Relaxed structures: Sc5Zn4Al

Films of Sc5Zn4Al were cut with (110) or (101) faces. Each has the bulk's composition, and bare surfaces. Indices refer to the conventional cell of the ordered crystal (P4/mmm). On the cubic axes of the simpler crystal in which Al and Zn aren't told apart, (110) is of the type {110} and (101) is of the type {510}. The in-plane lattice was held at the bulk's, and all atoms relaxed.

The (110) surface of Sc5Zn4Al (P4/mmm), 9.3 Å film, relaxed in r2SCAN:
40
Lattice="16.7699 0 0 0 4.7132 0 0 0 20.0083" pbc="T T F"
Sc 6.653 2.357 6.338
Sc 10.117 2.357 6.338
Sc 3.355 2.357 6.414
Sc 13.414 2.357 6.414
Sc 0 2.357 6.467
Zn 1.622 0 6.618
Zn 5.069 0 6.578
Al 8.385 0 6.552
Zn 11.701 0 6.578
Zn 15.147 0 6.618
Zn 1.712 2.357 8.741
Zn 5.009 2.357 8.701
Al 8.385 2.357 8.676
Zn 11.761 2.357 8.701
Zn 15.057 2.357 8.741
Sc 0 0 8.911
Sc 3.368 0 8.881
Sc 6.648 0 8.933
Sc 10.121 0 8.933
Sc 13.402 0 8.881
Sc 0 2.357 11.097
Sc 3.368 2.357 11.127
Sc 6.648 2.357 11.076
Sc 10.121 2.357 11.076
Sc 13.402 2.357 11.127
Zn 1.712 0 11.268
Zn 5.009 0 11.307
Al 8.385 0 11.332
Zn 11.761 0 11.307
Zn 15.057 0 11.268
Zn 1.622 2.357 13.39
Zn 5.069 2.357 13.431
Zn 11.701 2.357 13.431
Zn 15.147 2.357 13.39
Sc 0 0 13.541
Al 8.385 2.357 13.457
Sc 3.355 0 13.595
Sc 13.414 0 13.595
Sc 6.653 0 13.67
Sc 10.117 0 13.67

The (110) surface of Sc5Zn4Al (P4/mmm), 9.3 Å film, relaxed in PBEsol:
40
Lattice="16.6291 0 0 0 4.6723 0 0 0 20.0083" pbc="T T F"
Sc 6.591 2.336 6.38
Sc 10.038 2.336 6.38
Sc 0 2.336 6.485
Sc 3.319 2.336 6.452
Sc 13.311 2.336 6.452
Zn 5.012 0 6.624
Al 8.315 0 6.572
Zn 11.617 0 6.624
Zn 1.619 0 6.652
Zn 15.01 0 6.652
Zn 4.962 2.336 8.716
Al 8.315 2.336 8.696
Zn 11.668 2.336 8.716
Zn 1.686 2.336 8.751
Zn 14.943 2.336 8.751
Sc 0 0 8.916
Sc 3.334 0 8.898
Sc 6.589 0 8.943
Sc 10.04 0 8.943
Sc 13.295 0 8.898
Sc 0 2.336 11.092
Sc 3.334 2.336 11.11
Sc 6.589 2.336 11.065
Sc 10.04 2.336 11.065
Sc 13.295 2.336 11.11
Zn 1.686 0 11.257
Zn 4.962 0 11.292
Al 8.315 0 11.313
Zn 11.668 0 11.292
Zn 14.943 0 11.257
Zn 1.619 2.336 13.356
Zn 5.012 2.336 13.384
Al 8.315 2.336 13.436
Zn 11.617 2.336 13.384
Zn 15.01 2.336 13.356
Sc 0 0 13.523
Sc 3.319 0 13.556
Sc 6.591 0 13.629
Sc 10.038 0 13.629
Sc 13.311 0 13.556
